Relaxed structures: CsBr

Hydrostatic pressure was applied to CsBr. The atoms and the lattice relaxed at each pressure.

CsBr (Pm-3m), relaxed in PBE (Quantum ESPRESSO):
{"group": "Pm-3m", "cell": {"a": 4.384}, "sites": [["Br", "1b", 0.5, 0.5, 0.5], ["Cs", "1a", 0, 0, 0]]}

CsBr (Pm-3m), at 2 GPa, relaxed in PBEsol (VASP):
{"group": "Pm-3m", "cell": {"a": 4.111}, "sites": [["Br", "1b", 0.5, 0.5, 0.5], ["Cs", "1a", 0, 0, 0]]}

CsBr (Pm-3m), at 2 GPa, relaxed in r2SCAN+D3(BJ) (VASP):
{"group": "Pm-3m", "cell": {"a": 4.156}, "sites": [["Br", "1b", 0.5, 0.5, 0.5], ["Cs", "1a", 0, 0, 0]]}

CsBr (Pm-3m), at 4 GPa, relaxed in PBEsol (VASP):
{"group": "Pm-3m", "cell": {"a": 4.021}, "sites": [["Br", "1b", 0.5, 0.5, 0.5], ["Cs", "1a", 0, 0, 0]]}

CsBr (Pm-3m), at 4 GPa, relaxed in PBE (Quantum ESPRESSO):
{"group": "Pm-3m", "cell": {"a": 4.106}, "sites": [["Br", "1b", 0.5, 0.5, 0.5], ["Cs", "1a", 0, 0, 0]]}

CsBr (Pm-3m), at 4 GPa, relaxed in r2SCAN+D3(BJ) (VASP):
{"group": "Pm-3m", "cell": {"a": 4.067}, "sites": [["Br", "1b", 0.5, 0.5, 0.5], ["Cs", "1a", 0, 0, 0]]}

CsBr (Pm-3m), at 8 GPa, relaxed in PBEsol (VASP):
{"group": "Pm-3m", "cell": {"a": 3.899}, "sites": [["Br", "1b", 0.5, 0.5, 0.5], ["Cs", "1a", 0, 0, 0]]}

CsBr (Pm-3m), at 8 GPa, relaxed in r2SCAN+D3(BJ) (VASP):
{"group": "Pm-3m", "cell": {"a": 3.945}, "sites": [["Br", "1b", 0.5, 0.5, 0.5], ["Cs", "1a", 0, 0, 0]]}
